Relaxed structures: Sc2AsTe

In Sc2AsTe, every Sc atom was replaced by Y, La or Lu. Each began in the structure of Sc2AsTe, and the atoms and the lattice relaxed within its symmetry.

Sc2AsTe (R3m), relaxed in r2SCAN (our DFT code):
{"group": "R3m", "cell": {"a": 3.931, "c": 20.624}, "sites": [["As", "3a", 0, 0, 0.4074], ["Sc", "3a", 0, 0, 0.0002], ["Sc", "3a", 0, 0, 0.8093], ["Te", "3a", 0, 0, 0.2372]]}

Sc2AsTe (R3m), relaxed in PBEsol (our DFT code):
{"group": "R3m", "cell": {"a": 3.879, "c": 20.386}, "sites": [["As", "3a", 0, 0, 0.4073], ["Sc", "3a", 0, 0, 0.8096], ["Sc", "3a", 0, 0, 0.9998], ["Te", "3a", 0, 0, 0.2374]]}

Sc2AsTe (R3m), relaxed in SCAN+rVV10 (VASP):
{"group": "R3m", "cell": {"a": 3.92, "c": 20.539}, "sites": [["As", "3a", 0, 0, 0.5927], ["Sc", "3a", 0, 0, 0.1907], ["Sc", "3a", 0, 0, 0.9999], ["Te", "3a", 0, 0, 0.7626]]}

Sc2AsTe (R3m), relaxed in r2SCAN+SOC (our DFT code):
{"group": "R3m", "cell": {"a": 3.931, "c": 20.621}, "sites": [["As", "3a", 0, 0, 0.5926], ["Sc", "3a", 0, 0, 0.1907], ["Sc", "3a", 0, 0, 0.9998], ["Te", "3a", 0, 0, 0.7628]]}

Y2AsTe (R3m), relaxed in PBEsol (our DFT code):
{"group": "R3m", "cell": {"a": 4.085, "c": 21.654}, "sites": [["As", "3a", 0, 0, 0.5932], ["Te", "3a", 0, 0, 0.7624], ["Y", "3a", 0, 0, 0.0007], ["Y", "3a", 0, 0, 0.1897]]}

Y2AsTe (R3m), relaxed in SCAN+rVV10 (VASP):
{"group": "R3m", "cell": {"a": 4.13, "c": 21.807}, "sites": [["As", "3a", 0, 0, 0.4071], ["Te", "3a", 0, 0, 0.2375], ["Y", "3a", 0, 0, 0.8098], ["Y", "3a", 0, 0, 0.9997]]}

Y2AsTe (R3m), relaxed in r2SCAN+SOC (our DFT code):
{"group": "R3m", "cell": {"a": 4.144, "c": 21.905}, "sites": [["As", "3a", 0, 0, 0.407], ["Te", "3a", 0, 0, 0.2374], ["Y", "3a", 0, 0, 0.8099], ["Y", "3a", 0, 0, 0.9998]]}

La2AsTe (R3m), relaxed in SCAN+rVV10 (VASP):
{"group": "R3m", "cell": {"a": 4.359, "c": 23.203}, "sites": [["As", "3a", 0, 0, 0.5935], ["La", "3a", 0, 0, 0.0008], ["La", "3a", 0, 0, 0.1892], ["Te", "3a", 0, 0, 0.7624]]}

La2AsTe (R3m), relaxed in r2SCAN+SOC (our DFT code):
{"group": "R3m", "cell": {"a": 4.379, "c": 23.279}, "sites": [["As", "3a", 0, 0, 0.4065], ["La", "3a", 0, 0, 0.8109], ["La", "3a", 0, 0, 0.9992], ["Te", "3a", 0, 0, 0.2375]]}

Lu2AsTe (R3m), relaxed in PBEsol (our DFT code):
{"group": "R3m", "cell": {"a": 3.992, "c": 21.159}, "sites": [["As", "3a", 0, 0, 0.407], ["Lu", "3a", 0, 0, 0.81], ["Lu", "3a", 0, 0, 0.9996], ["Te", "3a", 0, 0, 0.2375]]}

Lu2AsTe (R3m), relaxed in SCAN+rVV10 (VASP):
{"group": "R3m", "cell": {"a": 4.007, "c": 21.248}, "sites": [["As", "3a", 0, 0, 0.4072], ["Lu", "3a", 0, 0, 0.8094], ["Lu", "3a", 0, 0, 0], ["Te", "3a", 0, 0, 0.2376]]}

Lu2AsTe (R3m), relaxed in r2SCAN+SOC (our DFT code):
{"group": "R3m", "cell": {"a": 4.039, "c": 21.352}, "sites": [["As", "3a", 0, 0, 0.4073], ["Lu", "3a", 0, 0, 0.8096], ["Lu", "3a", 0, 0, 0], ["Te", "3a", 0, 0, 0.2373]]}

Y2AsTe (R3m), held on the lattice of Sc2AsTe, relaxed in r2SCAN (our DFT code):
{"group": "R3m", "cell": {"a": 3.931, "c": 20.621}, "sites": [["As", "3a", 0, 0, 0.5931], ["Te", "3a", 0, 0, 0.7625], ["Y", "3a", 0, 0, 0.0014], ["Y", "3a", 0, 0, 0.1889]]}

Y2AsTe (R3m), held on the lattice of Sc2AsTe, relaxed in PBEsol (our DFT code):
{"group": "R3m", "cell": {"a": 3.879, "c": 20.386}, "sites": [["As", "3a", 0, 0, 0.4068], ["Te", "3a", 0, 0, 0.2376], ["Y", "3a", 0, 0, 0.8114], ["Y", "3a", 0, 0, 0.9982]]}

Y2AsTe (R3m), held on the lattice of Sc2AsTe, relaxed in SCAN+rVV10 (VASP):
{"group": "R3m", "cell": {"a": 3.92, "c": 20.539}, "sites": [["As", "3a", 0, 0, 0.5931], ["Te", "3a", 0, 0, 0.7624], ["Y", "3a", 0, 0, 0.0015], ["Y", "3a", 0, 0, 0.189]]}

Y2AsTe (R3m), held on the lattice of Sc2AsTe, relaxed in r2SCAN+SOC (our DFT code):
{"group": "R3m", "cell": {"a": 3.931, "c": 20.622}, "sites": [["As", "3a", 0, 0, 0.5931], ["Te", "3a", 0, 0, 0.7625], ["Y", "3a", 0, 0, 0.0014], ["Y", "3a", 0, 0, 0.1889]]}
